Relaxed structures: MoNi3

The crystal structure of MoNi3 was changed from I4/mmm to Pm-3n, Pmmm or P63/mmc. The composition was held, and the atoms and the lattice relaxed within each structure's symmetry.

MoNi3 (I4/mmm), relaxed in rSCAN (VASP):
{"group": "I4/mmm", "cell": {"a": 3.54, "c": 7.357}, "sites": [["Mo", "2a", 0, 0, 0], ["Ni", "2b", 0, 0, 0.5], ["Ni", "4d", 0, 0.5, 0.25]]}

MoNi3 (I4/mmm), relaxed in OFR2 (VASP):
{"group": "I4/mmm", "cell": {"a": 3.536, "c": 7.336}, "sites": [["Mo", "2a", 0, 0, 0], ["Ni", "2b", 0, 0, 0.5], ["Ni", "4d", 0, 0.5, 0.25]]}

MoNi3 (Pm-3n), relaxed in rSCAN (VASP):
{"group": "Pm-3n", "cell": {"a": 4.543}, "sites": [["Mo", "2a", 0, 0, 0], ["Ni", "6c", 0, 0.5, 0.25]]}

MoNi3 (Pm-3n), relaxed in OFR2 (VASP):
{"group": "Pm-3n", "cell": {"a": 4.536}, "sites": [["Mo", "2a", 0, 0, 0], ["Ni", "6c", 0, 0.5, 0.25]]}

MoNi3 (Pmmm), relaxed in rSCAN (VASP):
{"group": "Pmmm", "cell": {"a": 2.579, "b": 3.601, "c": 5.011}, "sites": [["Mo", "1a", 0, 0, 0], ["Ni", "1c", 0, 0, 0.5], ["Ni", "2t", 0.5, 0.5, 0.2585]]}

MoNi3 (Pmmm), relaxed in OFR2 (VASP):
{"group": "Pmmm", "cell": {"a": 2.571, "b": 3.601, "c": 5.003}, "sites": [["Mo", "1a", 0, 0, 0], ["Ni", "1c", 0, 0, 0.5], ["Ni", "2t", 0.5, 0.5, 0.2582]]}

MoNi3 (P63/mmc), relaxed in rSCAN (VASP):
{"group": "P6_3/mmc", "cell": {"a": 5.026, "c": 4.227}, "sites": [["Mo", "2c", "1/3", "2/3", 0.25], ["Ni", "6h", 0.1661, 0.3322, 0.75]]}

MoNi3 (P63/mmc), relaxed in OFR2 (VASP):
{"group": "P6_3/mmc", "cell": {"a": 5.02, "c": 4.214}, "sites": [["Mo", "2c", "1/3", "2/3", 0.25], ["Ni", "6h", 0.1664, 0.3328, 0.75]]}
